Relaxed structures: W6RhPt

In W6RhPt, one Pt atom in 4 was replaced by Zn, Ga or Au. All runs used one cell of 32 atoms, in which the atoms and the lattice relaxed.

Zn substituting for Pt in W6RhPt (P4/mmm), 1 in 4, relaxed in PBEsol (VASP):
{"group": "I4/mmm", "cell": {"a": 7.887, "c": 15.703}, "sites": [["Pt", "2b", 0, 0, 0.5], ["Pt", "4c", 0, 0.5, 0], ["Rh", "4d", 0, 0.5, 0.25], ["Rh", "4e", 0, 0, 0.2513], ["W", "8f", 0.25, 0.25, 0.25], ["W", "8h", 0.2482, 0.2482, 0], ["W", "16n", 0, 0.2491, 0.1256], ["W", "16n", 0, 0.2506, 0.3748], ["Zn", "2a", 0, 0, 0]]}

Ga substituting for Pt in W6RhPt (P4/mmm), 1 in 4, relaxed in PBEsol (VASP):
{"group": "I4/mmm", "cell": {"a": 7.894, "c": 15.699}, "sites": [["Ga", "2a", 0, 0, 0], ["Pt", "2b", 0, 0, 0.5], ["Pt", "4c", 0, 0.5, 0], ["Rh", "4d", 0, 0.5, 0.25], ["Rh", "4e", 0, 0, 0.251], ["W", "8f", 0.25, 0.25, 0.25], ["W", "8h", 0.2488, 0.2488, 0], ["W", "16n", 0, 0.2502, 0.1262], ["W", "16n", 0, 0.2502, 0.3748]]}

Au substituting for Pt in W6RhPt (P4/mmm), 1 in 4, relaxed in PBEsol (VASP):
{"group": "I4/mmm", "cell": {"a": 7.895, "c": 15.754}, "sites": [["Au", "2a", 0, 0, 0], ["Pt", "2b", 0, 0, 0.5], ["Pt", "4c", 0, 0.5, 0], ["Rh", "4d", 0, 0.5, 0.25], ["Rh", "4e", 0, 0, 0.2497], ["W", "8f", 0.25, 0.25, 0.25], ["W", "8h", 0.249, 0.249, 0.5], ["W", "16n", 0, 0.2497, 0.3742], ["W", "16n", 0, 0.2515, 0.1266]]}
